Computed properties of Na2BiSbSe4 (P2/m)

This crystal was derived from Li2BiSbS4 (P2/m) by replacing S by Se, then replacing Li by Na.

Our DFT code relaxed the cell in HSE06, with our DFT code's soft PAW datasets, plane waves to 420 eV, Gaussian smearing of 0.02 eV. That geometry also served for G0W0@HSE06 (VASP). A copy was also relaxed with r2SCAN (our DFT code).

Computing times, on virtual CPUs of a shared AMD EPYC server
Method | k-points | One run
HSE06 (our DFT code) | 4×6×4 | 50 s on 4 CPUs
r2SCAN (our DFT code) | 4×6×4 | 51 s on 1 CPU
LMBJ (VASP) | 4×6×4 | not given
G0W0@HSE06 (VASP) | 2×4×2 | not given
evGW0@PBEsol (VASP) | 2×4×2 | not given
One run is the wall time to compute the 8-atom cell from scratch, at fixed geometry with those k-points, plus any analysis of its bands, orbitals and charges, which differs between methods.

The G0W0@HSE06 gap is rough, as its basis and k-mesh aren't fully converged. Spin-orbit coupling is left out of the properties listed below, though the crystal holds Bi and Sb.

The crystal is monoclinic (P2/m). Its primitive cell in fractional coordinates:
a, b, c = 7.462, 4.153, 7.189 Å; α, β, γ = 90°, 108.74°, 90°
Na 0 0 0
Na 0 0.5 0.5
Se 0.2644 0 0.7494
Se 0.7356 0 0.2506
Se 0.2674 0.5 0.261
Se 0.7326 0.5 0.739
Sb 0.5 0 0.5
Bi 0.5 0.5 0

Na has 6 Se at 3.02 to 3.07 Å; Bi has 6 Se at 2.93 to 2.94 Å; Sb has 6 Se at 2.89 Å.

Property | Method and value
Band gap (eV) | HSE06 gives 1.27, G0W0@HSE06 gives 1.56, r2SCAN gives 1.07
Formation energy (eV/atom) | HSE06 gives −0.723, r2SCAN gives −0.786
Volume per atom (Å³) | HSE06 gives 26.37, r2SCAN gives 26.38
Harmonic-mean electron mass (m_e) | r2SCAN gives 0.193

In HSE06 the gap is indirect. The self-consistent evGW0@PBEsol in the program VASP gives a band gap of 1.36 eV.

At 0 K, HSE06 finds it unstable, with imaginary vibration at the zone centre (down to 36i cm⁻¹), though PBEsol in our DFT code finds no imaginary vibration at the zone centre.